Relaxed structures: Al6P2AsSb3

One point defect at a time was put into Al6P2AsSb3: P vacancy (site 2 of 2); Al vacancy (site 6 of 6); Sb vacancy (site 3 of 3). The perfect cell has 48 atoms. Its lattice was held, and the atoms relaxed.

A neutral P vacancy (site 2 of 2) in Al6P2AsSb3 (Pmm2), 48-atom cell, spin-polarized, relaxed in PBEsol:
{"group": "Fmm2", "cell": {"a": 8.279, "b": 16.558, "c": 34.918}, "sites": [["Al", "8b", 0.25, 0.25, 0.1179], ["Al", "8b", 0.25, 0.25, 0.3065], ["Al", "8b", 0.25, 0.25, 0.4502], ["Al", "8c", 0, 0.1211, 0.5376], ["Al", "8c", 0, 0.1233, 0.8815], ["Al", "8c", 0, 0.1236, 0.3771], ["Al", "8c", 0, 0.124, 0.0394], ["Al", "8c", 0, 0.125, 0.2122], ["Al", "8c", 0, 0.1269, 0.7124], ["Al", "8d", 0.2285, 0, 0.9388], ["Al", "8d", 0.248, 0, 0.8048], ["Al", "8d", 0.2497, 0, 0.6199], ["As", "4a", 0, 0, 0.0803], ["As", "4a", 0, 0, 0.5798], ["As", "8c", 0, 0.2483, 0.5776], ["P", "4a", 0, 0, 0.4125], ["P", "8c", 0, 0.249, 0.4138], ["P", "16e", 0.245, 0.1233, 0.8426], ["Sb", "4a", 0, 0, 0.2588], ["Sb", "4a", 0, 0, 0.7577], ["Sb", "8c", 0, 0.2484, 0.2597], ["Sb", "16e", 0.2458, 0.1183, 0.9918], ["Sb", "16e", 0.2498, 0.1263, 0.6657]]}

A neutral Al vacancy (site 6 of 6) in Al6P2AsSb3 (Pmm2), 48-atom cell, relaxed in PBEsol:
{"group": "Fmm2", "cell": {"a": 8.279, "b": 16.558, "c": 34.918}, "sites": [["Al", "4a", 0, 0, 0.0525], ["Al", "4a", 0, 0, 0.1972], ["Al", "4a", 0, 0, 0.3696], ["Al", "4a", 0, 0, 0.6984], ["Al", "4a", 0, 0, 0.8699], ["Al", "8c", 0, 0.2472, 0.057], ["Al", "8c", 0, 0.248, 0.8712], ["Al", "8c", 0, 0.2499, 0.6975], ["Al", "16e", 0.2421, 0.1248, 0.6245], ["Al", "16e", 0.246, 0.1166, 0.465], ["Al", "16e", 0.2493, 0.1255, 0.2906], ["As", "8b", 0.25, 0.25, 0.3313], ["As", "8d", 0.2498, 0, 0.8302], ["P", "8b", 0.25, 0.25, 0.1615], ["P", "8c", 0, 0.1214, 0.0907], ["P", "8c", 0, 0.1263, 0.587], ["P", "8d", 0.2477, 0, 0.6616], ["Sb", "8b", 0.25, 0.25, 0.007], ["Sb", "8c", 0, 0.1224, 0.9186], ["Sb", "8c", 0, 0.1246, 0.4168], ["Sb", "8c", 0, 0.125, 0.2441], ["Sb", "8c", 0, 0.1256, 0.7447], ["Sb", "8d", 0.2052, 0, 0.5169]]}

A neutral Sb vacancy (site 3 of 3) in Al6P2AsSb3 (Pmm2), 48-atom cell, spin-polarized, relaxed in PBEsol:
{"group": "Fmm2", "cell": {"a": 8.279, "b": 16.558, "c": 34.918}, "sites": [["Al", "8b", 0.25, 0.25, 0.1221], ["Al", "8b", 0.25, 0.25, 0.3011], ["Al", "8b", 0.25, 0.25, 0.448], ["Al", "8c", 0, 0.0844, 0.2156], ["Al", "8c", 0, 0.1234, 0.8752], ["Al", "8c", 0, 0.1251, 0.375], ["Al", "8c", 0, 0.1253, 0.0419], ["Al", "8c", 0, 0.1261, 0.5405], ["Al", "8c", 0, 0.1352, 0.711], ["Al", "8d", 0.2439, 0, 0.6201], ["Al", "8d", 0.2489, 0, 0.3027], ["Al", "8d", 0.2497, 0, 0.4488], ["As", "4a", 0, 0, 0.0815], ["As", "4a", 0, 0, 0.579], ["As", "8c", 0, 0.2486, 0.5818], ["P", "4a", 0, 0, 0.4115], ["P", "4a", 0, 0, 0.9121], ["P", "8c", 0, 0.2498, 0.9111], ["P", "16e", 0.2498, 0.1252, 0.8385], ["Sb", "4a", 0, 0, 0.7545], ["Sb", "8c", 0, 0.2301, 0.255], ["Sb", "16e", 0.242, 0.1229, 0.1678], ["Sb", "16e", 0.2486, 0.1257, 0.9947]]}
